Magnetic moments of Mn4Co11Ge5 (R-3m)

The starting structure is Materials Project mp-1222148.

VASP relaxed the atoms and the lattice in PBE, with PBE PAW potentials (Mn_pv, Co, Ge_d), a 520 eV cutoff, Gaussian smearing of 0.1 eV and 7×7×7 k-points along the computed cell's own vectors. The spins are collinear and spin–orbit coupling is left out, so no moment has an orbital part. An atom's moment is the part within a sphere round it, so the atoms' moments needn't add up to the cell's. In a test, such moments on V to Ni lay typically 0.2 to 0.4 μB from measured ordered moments.

Computing times, on virtual CPUs of a shared Intel Xeon server
Method | k-points | Work | Runs | Total CPU time
PBE (VASP) | 7×7×7 | 1 cell of 20 atoms, relaxed | 2 | 4.2 h
A total includes any relaxation, mostly from another method's geometry, and further runs for band edges, spin states, other properties or references, whose cells and meshes can differ.

The PBE formation energy is against the pure elements, each relaxed by the same method, and has no fitted corrections. In a test on known compounds, such values lay typically 0.05 eV per atom from measured enthalpies, and over 0.18 in one case of ten. It doesn't show whether the crystal is stable against other compounds.

The crystal is trigonal (R-3m). Its 20-atom cell in POSCAR format:
Mn4Co11Ge5
1.0
-2.0232 3.5043 0
2.0232 3.5043 0
-2.0232 -1.1681 -16.5294
Mn Co Ge
4 11 5
Direct
0.3997 0.2007 0.801
0.7999 0.4001 0.6002
0.2001 0.5999 0.3998
0.6003 0.7993 0.199
0.2501 0.4998 0.2497
0.4499 0.1003 0.6504
0.85 0.2999 0.4499
0.6505 0.6989 0.0484
0.0494 0.9012 0.8518
0.9506 0.0988 0.1482
0.15 0.7001 0.5501
0.5501 0.8997 0.3496
0.3495 0.3011 0.9516
0.7499 0.5002 0.7503
0 0 0
0.9002 0.1997 0.2995
0.0998 0.8003 0.7005
0.5 0 0.5
0.3 0.3999 0.0999
0.7 0.6001 0.9001

Spin moments in μB, in the same order of atoms:
PBE: 3.08 3.05 3.05 3.08 1.00 1.00 0.99 1.16 1.06 1.06 0.99 1.00 1.16 1.00 1.51 −0.05 −0.05 −0.05 −0.05 −0.05

Property | Method and value
Net spin moment of the 20-atom cell | PBE gives 23.96 μB
Formation energy | PBE gives −0.211 eV/atom
Volume | PBE gives 11.72 Å³ per atom

In PBE the state given has parallel spins, and no gap or one of under 0.1 eV. Its spins started with sizes of 4 μB on Mn and 2.5 μB on Co. The crystal was relaxed from a start with parallel spins. No other order was tried, so the true one is left open. The relaxation kept the symmetry of the atoms and their starting spins. Any distortions of under 0.02 Å were then averaged out.